V7CrAs2P4 (Cmcm)

The starting structure is that of V4P3 (Cmcm), with the V on one of its sites replaced by Cr, and the P on one of its sites replaced by As.

Method
VASP relaxed the atoms and the lattice in PBE, with PBE PAW potentials (P, V_pv, Cr_pv, As), a 520 eV cutoff, Gaussian smearing of 0.1 eV and 8×8×2 k-points along the computed cell's own vectors. The spins are collinear and spin–orbit coupling is left out, so no moment has an orbital part. An atom's moment is the part within a sphere round it, so the atoms' moments needn't add up to the cell's.

Computing times, on virtual CPUs of a shared server
Method | k-points | Work | Runs | Total CPU time
PBE (VASP) | 8×8×2 | 1 cell of 28 atoms, relaxed | 2 | 8.5 h
A total includes any relaxation, mostly from another method's geometry, and further runs for band edges, spin states, other properties or references, whose cells and meshes can differ.

The PBE formation energy is against the pure elements, each relaxed by the same method, and has no fitted corrections. In a test on known compounds, such values lay typically 0.05 eV per atom from measured enthalpies, and over 0.18 in one case of ten. It doesn't show whether the crystal is stable against other compounds.

Structure
The crystal is orthorhombic, Cmcm (No. 63), with a = 3.269 Å, b = 13.388 Å, c = 17.486 Å. These and the sites are of the conventional cell, and the computed one has 28 atoms.

Element | Site | Position | Spin moment in PBE (μB)
P | 8f | 0, 0.5917, 0.1209 | 0.00
P | 4c | 0, 0.1820, 1/4 | 0.00
P | 4c | 0, 0.0881, 3/4 | 0.00
V | 8f | 0, 0.2447, 0.6707 | 0.00
V | 8f | 0, 0.0369, 0.6217 | 0.00
V | 8f | 0, 0.1570, 0.0353 | 0.00
V | 4b | 0, 1/2, 0 | 0.00
Cr | 4c | 0, 0.5503, 1/4 | 0.00
As | 8f | 0, 0.3349, 0.0766 | 0.00

Results
Net spin moment of the 28-atom cell: PBE gives 0.00 μB
Formation energy: PBE gives −0.665 eV/atom
Volume: PBE gives 13.66 Å³ per atom

In PBE the state given has no atom with a moment of 0.1 μB or more, and no gap or one of under 0.1 eV. Its spins started with sizes of 2.5 μB on V and 3 μB on Cr. The crystal was relaxed from a start with parallel spins. No antiparallel start was tried, and one might keep its moments. The relaxation kept the symmetry of the atoms and their starting spins. Any distortions of under 0.02 Å were then averaged out.